Relaxed structures: GaP

Biaxial strain was applied to GaP in the (0001) plane. Positive strain is tensile. The atoms and the rest of the lattice relaxed, so that the only stress is the imposed one.

GaP (P63mc), relaxed in PBE+D2 (ABINIT):
{"group": "P6_3mc", "cell": {"a": 3.819, "c": 6.291}, "sites": [["Ga", "2b", "1/3", "2/3", 0.9995], ["P", "2b", "1/3", "2/3", 0.6256]]}

GaP (P63mc), relaxed in PBEsol (SIESTA):
{"group": "P6_3mc", "cell": {"a": 3.859, "c": 6.36}, "sites": [["Ga", "2b", "1/3", "2/3", 0.9995], ["P", "2b", "1/3", "2/3", 0.6256]]}

GaP (P63mc), +1% biaxial strain in the (0001) plane, relaxed in PBE (VASP):
{"group": "P6_3mc", "cell": {"a": 3.919, "c": 6.372}, "sites": [["Ga", "2b", "1/3", "2/3", 0.0004], ["P", "2b", "1/3", "2/3", 0.6247]]}

GaP (P63mc), +1% biaxial strain in the (0001) plane, relaxed in PBE+D2 (ABINIT):
{"group": "P6_3mc", "cell": {"a": 3.857, "c": 6.268}, "sites": [["Ga", "2b", "1/3", "2/3", 0.0005], ["P", "2b", "1/3", "2/3", 0.6246]]}

GaP (P63mc), +1% biaxial strain in the (0001) plane, relaxed in PBEsol (SIESTA):
{"group": "P6_3mc", "cell": {"a": 3.898, "c": 6.337}, "sites": [["Ga", "2b", "1/3", "2/3", 0.0005], ["P", "2b", "1/3", "2/3", 0.6246]]}

GaP (P63mc), +2% biaxial strain in the (0001) plane, relaxed in PBE (VASP):
{"group": "P6_3mc", "cell": {"a": 3.958, "c": 6.352}, "sites": [["Ga", "2b", "1/3", "2/3", 0.0012], ["P", "2b", "1/3", "2/3", 0.6239]]}

GaP (P63mc), +2% biaxial strain in the (0001) plane, relaxed in PBE+D2 (ABINIT):
{"group": "P6_3mc", "cell": {"a": 3.895, "c": 6.246}, "sites": [["Ga", "2b", "1/3", "2/3", 0.0015], ["P", "2b", "1/3", "2/3", 0.6236]]}

GaP (P63mc), +2% biaxial strain in the (0001) plane, relaxed in PBEsol (SIESTA):
{"group": "P6_3mc", "cell": {"a": 3.937, "c": 6.315}, "sites": [["Ga", "2b", "1/3", "2/3", 0.0013], ["P", "2b", "1/3", "2/3", 0.6238]]}

GaP (P63mc), +3% biaxial strain in the (0001) plane, relaxed in PBE (VASP):
{"group": "P6_3mc", "cell": {"a": 3.996, "c": 6.333}, "sites": [["Ga", "2b", "1/3", "2/3", 0.0019], ["P", "2b", "1/3", "2/3", 0.6232]]}

GaP (P63mc), +3% biaxial strain in the (0001) plane, relaxed in PBE+D2 (ABINIT):
{"group": "P6_3mc", "cell": {"a": 3.933, "c": 6.225}, "sites": [["Ga", "2b", "1/3", "2/3", 0.0024], ["P", "2b", "1/3", "2/3", 0.6227]]}

GaP (P63mc), +3% biaxial strain in the (0001) plane, relaxed in PBEsol (SIESTA):
{"group": "P6_3mc", "cell": {"a": 3.975, "c": 6.293}, "sites": [["Ga", "2b", "1/3", "2/3", 0.0022], ["P", "2b", "1/3", "2/3", 0.6229]]}

GaP (P63mc), +3% biaxial strain in the (0001) plane, other dimensions held, relaxed in PBE (VASP):
{"group": "P6_3mc", "cell": {"a": 3.996, "c": 6.394}, "sites": [["Ga", "2b", "1/3", "2/3", 0.0013], ["P", "2b", "1/3", "2/3", 0.6238]]}

GaP (P63mc), +3% biaxial strain in the (0001) plane, other dimensions held, relaxed in PBE+D2 (ABINIT):
{"group": "P6_3mc", "cell": {"a": 3.933, "c": 6.292}, "sites": [["Ga", "2b", "1/3", "2/3", 0.0016], ["P", "2b", "1/3", "2/3", 0.6235]]}

GaP (P63mc), +3% biaxial strain in the (0001) plane, other dimensions held, relaxed in PBEsol (SIESTA):
{"group": "P6_3mc", "cell": {"a": 3.975, "c": 6.361}, "sites": [["Ga", "2b", "1/3", "2/3", 0.0014], ["P", "2b", "1/3", "2/3", 0.6237]]}
